PtPdMg2 (C2/m)

This crystal was modelled from PtPdCd2 (C2/m; itself made from PdAu by substitution) by replacing Cd by Mg.

VASP relaxed the cell in PBE, with PBE PAW potentials (Mg, Pd, Pt), a 450 eV cutoff, Gaussian smearing of 0.1 eV. A copy was also relaxed with the machine-learned potential PET-OMAD-S.

Computing times, on virtual CPUs of a shared Intel Xeon (Granite Rapids) server
Method | k-points | One run
PBE (VASP) | 12×12×7 | 2.5 min on 1 CPU
PET-OMAD-S | n/a | under 1 s on 1 CPU
One run is the wall time to compute the 4-atom cell from scratch, at fixed geometry with those k-points, plus any analysis of its bands, orbitals and charges, which differs between methods.

The density of states is a broadened average over interpolated bands, and can be 20% or more from the value at the Fermi level itself. The Fermi velocity is from interpolated bands, which at times puts it 10 to 20% too low.

Property | PBE | PET-OMAD-S
Formation energy (eV/atom) | −0.554 | −0.543
Volume per atom (Å³) | 16.62 | 15.91
Bulk modulus (GPa) | n/a | 114
Density of states at E_F (states/eV per atom) | 0.40 | n/a
Mean Fermi velocity (10⁵ m/s) | 7.3 | n/a

It has no band gap in PBE.

At 0 K, PET-OMAD-S finds no imaginary vibration in a supercell of 32 atoms.

The crystal is monoclinic (C2/m). Its primitive cell in extended XYZ format, in Å:
4
Lattice="4.2726 -1.5053 -0.1113 4.2726 1.5053 -0.1113 -0.9068 0 5.1912" pbc="T T T"
Pd -0.453 0 2.596
Mg 5.733 0 3.739
Mg 1.905 0 1.23
Pt 4.273 0 -0.111